Computed properties of Ir2PtPd (P4/mmm)

Ir2PtPd was derived from Ir2CoNi (I-4m2) by replacing Co by Pt, then relaxing it anew from a structure of space group P4/mmm, then replacing Ni by Pd.

Method
We optimised the atoms and lattice with plane-wave r2SCAN in our DFT code, keeping the symmetry. For comparison we relaxed it with the hybrid HSE06 (our DFT code) and PBEsol (VASP).

Computing times, on virtual CPUs of a shared AMD EPYC server
Method | k-points | One run
r2SCAN (our DFT code) | 14×14×5 | 32 s on 1 CPU
r2SCAN (VASP) | 14×14×5 | not given
PBEsol (VASP) | 14×14×5 | not given
r2SCAN+rVV10 (our DFT code) | 14×14×5 | 18 s on 1 CPU
mBEEF (VASP) | 14×14×5 | not given
HSE06 (our DFT code) | 11×11×4 | 36 s on 4 CPUs
RPA@r2SCAN (VASP) | n/a | not given
One run is the wall time to compute the 4-atom cell from scratch, at fixed geometry with those k-points, plus any analysis of its bands, orbitals and charges, which differs between methods. The RPA's time for a cell covers about twenty starts of its program, on the primitive cell and several k-meshes, which count as one run.

HSE06 tends to make a metal's bands too wide and its moments too large, so a GGA is often nearer to measurement. The density of states is a broadened average over interpolated bands, and can be 20% or more from the value at the Fermi level itself.

Structure
The crystal is tetragonal (P4/mmm). Its primitive cell in JSON:
{"lattice_angstrom": [[2.7542, 0.0, 0.0], [0.0, 2.7542, 0.0], [0.0, 0.0, 7.7021]], "species": ["Pt", "Pd", "Ir", "Ir"], "fractional": [[0.0, 0.0, 0.0], [0.0, 0.0, 0.5], [0.5, 0.5, 0.2489], [0.5, 0.5, 0.7511]]}

Properties
Formation energy (eV/atom): r2SCAN gives 0.163, HSE06 gives 0.184, PBEsol gives 0.141
Volume per atom (Å³): r2SCAN gives 14.61, HSE06 gives 14.43, PBEsol gives 14.39
Bulk modulus (GPa): HSE06 gives 304, PBEsol gives 313
Density of states at E_F (states/eV per atom): r2SCAN gives 1.17, HSE06 gives 0.84, PBEsol gives 1.25
Shear modulus (GPa): HSE06 gives 146, PBEsol gives 140
Debye temperature from elasticity (K): HSE06 gives 371, PBEsol gives 364

It has no band gap in r2SCAN, and the states at the Fermi level are mainly Ir d and Pt d. It has none in HSE06 either. The machine-learned potential SevenNet-l3i5 disagrees on the shear modulus, giving 81 GPa.

Stability
At 0 K, PBEsol finds no imaginary vibration at the zone centre. In r2SCAN it is unstable against its elements. The RPA's numerical error is about 5 meV per atom in a crystal with a clear gap and 15 in one without, or at times three times that, so it doesn't resolve smaller differences. In RPA@r2SCAN (VASP), at the r2SCAN geometry, this crystal's formation energy from the elements is 0.147 eV/atom.